Co3PdPt3 (R3)

This crystal was modelled from Co3PdNi3 (R3; itself made from Ni by substitution) by replacing Ni by Pt.

We optimised the atoms and lattice with plane-wave PBEsol in VASP, keeping the symmetry. We then ran LAK (VASP) on the result. For comparison we relaxed it with the machine-learned potential PET-OMat-S.

Computing times, on virtual CPUs of a shared server
Method | k-points | One run
PBEsol (VASP) | 9×9×9 | 4.1 min on 8 CPUs
LAK (VASP) | 9×9×9 | 16 min on 16 CPUs
PET-OMat-S | n/a | under 1 s on 1 CPU
One run is the wall time to compute the 7-atom cell from scratch, at fixed geometry with those k-points, plus any analysis of its bands, orbitals and charges, which differs between methods.

The density of states is a broadened average over interpolated bands, and can be 20% or more from the value at the Fermi level itself. The spins were started parallel, and another order may lie lower.

The crystal is trigonal (R3). Its primitive cell in extended XYZ format, in Å:
7
Lattice="3.5047 2.0235 2.173 -3.5047 2.0235 2.173 0 -4.0469 2.173" pbc="T T T"
Co 0.964 -1.141 4.333
Co -1.47 -0.264 4.333
Co 0.506 1.406 4.333
Pt -0.512 -1.459 2.215
Pt 1.519 0.286 2.215
Pt -1.008 1.173 2.215
Pd 0 0 6.43

At 0 K, PET-OMat-S finds no imaginary vibration in a supercell of 56 atoms.

Spin moment per atom (μB): PBEsol gives 0.98, LAK gives 1.07
Volume per atom (Å³): PBEsol gives 13.21, PET-OMat-S gives 13.77
Bulk modulus (GPa): PET-OMat-S gives 171
Density of states at E_F (states/eV per atom): PBEsol gives 1.03, LAK gives 0.56

It has no band gap in PBEsol, and the states at the Fermi level are mainly Co d and Pt d. The force field EAM disagrees on the bulk modulus, giving 246 GPa.